FeNi5Al2 (I4/mmm)

FeNi5Al2 was derived from Ni3Al (Pm-3m) by replacing 16.7% of the Ni by Pt in an ordered pattern, then replacing Pt by Fe.

The geometry is from r2SCAN (500 eV cutoff) under symmetry constraints. Values from PBEsol and the machine-learned potential PET-OMat-S follow a separate relaxation.

Computing times, on virtual CPUs of a shared AMD EPYC server
Method | k-points | One run
r2SCAN | 11×11×11 | 2.4 min on 1 CPU
PBEsol | 11×11×11 | 1.7 min on 1 CPU
r2SCAN (second run) | 11×11×11 | 94 s on 1 CPU
PET-OMat-S | n/a | under 1 s on 1 CPU
PBEsol+DMFT (w2dynamics) | 12×12×12 | not given
One run is the wall time to compute the 8-atom cell from scratch, at fixed geometry with those k-points, plus any analysis of its bands, orbitals and charges, which differs between methods. DMFT's k-points and times are for primitive cells, which can have fewer atoms, and one run covers its bands and all the iterations of its loop.

r2SCAN tends to overstate a metal's moments. The density of states is a broadened average over interpolated bands, and can be 20% or more from the value at the Fermi level itself. Bulk FeNi5Al2 was computed with parallel spins. At its relaxed geometry under PBEsol, the lower of two antiparallel starts ends within 15 meV per magnetic atom, so the true order is left open.

Tetragonal, I4/mmm (No. 139), with a = 5.131 Å, c = 6.820 Å
Al 4c (0, 1/2, 0)
Fe 2b (0, 0, 1/2)
Ni 2a (0, 0, 0), 8f (1/4, 1/4, 1/4)

Property | Method and value
Formation energy (eV/atom) | r2SCAN gives −0.369, PBEsol gives −0.372, PET-OMat-S gives −0.368
Spin moment per atom (μB) | r2SCAN gives 0.52, PBEsol gives 0.48
Volume per atom (Å³) | r2SCAN gives 11.22, PBEsol gives 11.08, PET-OMat-S gives 11.45
Bulk modulus (GPa) | PET-OMat-S gives 165
Density of states at E_F (states/eV per atom) | r2SCAN gives 0.49, PBEsol gives 0.84
Highest phonon at Γ (cm⁻¹) | PBEsol gives 380, PET-OMat-S gives 364

It has no band gap in r2SCAN, and the states at the Fermi level are mainly Ni d. The force field EAM disagrees on the bulk modulus, giving 95 GPa. The hybrid HSE06 in a DFT program has no result, as it relaxes the crystal to another structure. Dynamical mean-field theory (PBEsol+DMFT in w2dynamics; U = 6.6 eV and J = 0.82 eV on Fe d; U = 8.5 eV and J = 0.93 eV on Ni d) describes the paramagnet at 600 K. Such results depend on U and J. The paramagnet is a bad metal, in which d electrons of Fe scatter too strongly to form quasiparticles, so it has no mass enhancement. It has unscreened d moments of up to 2.2 μB.

At 0 K, PBEsol finds no imaginary vibration at the zone centre.